Lu4SnC2As (P-6m2)

This crystal was modelled from Sc4SnC2Sb (P-6m2) by replacing Sc by Lu, then replacing Sb by As.

How was it computed?
The geometry is from PBEsol (our DFT code, 420 eV cutoff) under symmetry constraints. Values from the machine-learned potential PET-OMat-S, r2SCAN (our DFT code) and BEEF-vdW (VASP) follow a separate relaxation.

Computing times, on virtual CPUs of a shared AMD EPYC server
Method | k-points | One run
PBEsol (our DFT code) | 11×11×2 | 55 s on 1 CPU
BEEF-vdW (VASP) | 11×11×2 | not given
r2SCAN (our DFT code) | 11×11×2 | 51 s on 1 CPU
PET-OMat-S | n/a | under 1 s on 1 CPU
One run is the wall time to compute the 8-atom cell from scratch, at fixed geometry with those k-points, plus any analysis of its bands, orbitals and charges, which differs between methods.

The formation energy's elemental references include diamond-cubic C. BEEF-vdW is a GGA with nonlocal correlation for dispersion forces, fitted with surface chemistry in mind. The density of states is a broadened average over interpolated bands, and can be 20% or more from the value at the Fermi level itself.

What does the calculation predict?
Property | Method and value
Formation energy (eV/atom) | PBEsol gives −0.737, PET-OMat-S gives −0.733, r2SCAN gives −0.877, BEEF-vdW gives −0.692
Volume per atom (Å³) | PBEsol gives 18.97, PET-OMat-S gives 19.93, r2SCAN gives 19.55, BEEF-vdW gives 20.03
Bulk modulus (GPa) | PBEsol gives 97, PET-OMat-S gives 87, r2SCAN gives 96
Density of states at E_F (states/eV per atom) | PBEsol gives 0.23, r2SCAN gives 0.22, BEEF-vdW gives 0.24
Shear modulus (GPa) | PBEsol gives 65, PET-OMat-S gives 52, r2SCAN gives 65
Debye temperature from elasticity (K) | PBEsol gives 314, PET-OMat-S gives 285, r2SCAN gives 316
Highest phonon at Γ (cm⁻¹) | PBEsol gives 514, PET-OMat-S gives 482, r2SCAN gives 521

It has no band gap in PBEsol, and the states at the Fermi level are mainly Lu d and As p.

What is known of its stability?
At 0 K, PBEsol finds no imaginary vibration at the zone centre.

Where are the atoms?
Hexagonal, P-6m2 (No. 187), with a = 3.496 Å, c = 14.337 Å
C 2h (1/3, 2/3, 0.2652)
Lu 2i (2/3, 1/3, 0.3569), 2g (0, 0, 0.1774)
Sn 1e (2/3, 1/3, 0)
As 1b (0, 0, 1/2)